CdCuZn2Se4 (I-42m)

This crystal was derived from MgCuZn2Se4 (I-42m) by replacing Mg by Cd.

How was it computed?
r2SCAN: meta-GGA DFT (VASP), gave the structure
PBEsol: plane-wave DFT (GPAW), relaxed for itself
PET-OMat-S: machine-learned potential, relaxed for itself

Computing times, on virtual CPUs of a shared Intel Xeon server
Method | k-points | One run
r2SCAN (VASP) | 9×9×9 | not given
r2SCAN (GPAW) | 9×9×9 | 4.8 min on 8 CPUs
PBEsol (GPAW) | 9×9×9 | 2 min on 6 CPUs
TASK (VASP) | 9×9×9 | not given
PET-OMat-S | n/a | under 1 s on 1 CPU
One run is the wall time to compute the 8-atom cell from scratch, at fixed geometry with those k-points, plus any analysis of its bands, orbitals and charges, which differs between methods.

The density of states is a broadened average over interpolated bands, and can be 20% or more from the value at the Fermi level itself.

Where are the atoms?
data_CdCuZn2Se4
_symmetry_space_group_name_H-M 'I-42m'
_symmetry_Int_Tables_number 121
_cell_length_a 5.691
_cell_length_b 5.691
_cell_length_c 11.609
_cell_angle_alpha 90
_cell_angle_beta 90
_cell_angle_gamma 90
loop_
_atom_site_label
_atom_site_fract_x
_atom_site_fract_y
_atom_site_fract_z
Cd1 0 0 0.5
Cu1 0 0 0
Zn1 0 0.5 0.25
Se1 0.2688 0.2688 0.3705

What does the calculation predict?
Method | Formation energy (eV/atom) | Volume per atom (Å³) | Bulk modulus (GPa) | Density of states at E_F (states/eV per atom)
r2SCAN | −0.606 | 23.50 | n/a | 0.60
PBEsol | −0.457 | 22.97 | n/a | 0.56
PET-OMat-S | −0.497 | 24.24 | 54 | n/a

It has no band gap in r2SCAN, and the states at the Fermi level are mainly Se p and Cu d. The hybrid HSE06 in the program VASP has no result, as it failed a test of convergence.

What is known of its stability?
At 0 K, PET-OMat-S finds no imaginary vibration in a supercell of 64 atoms.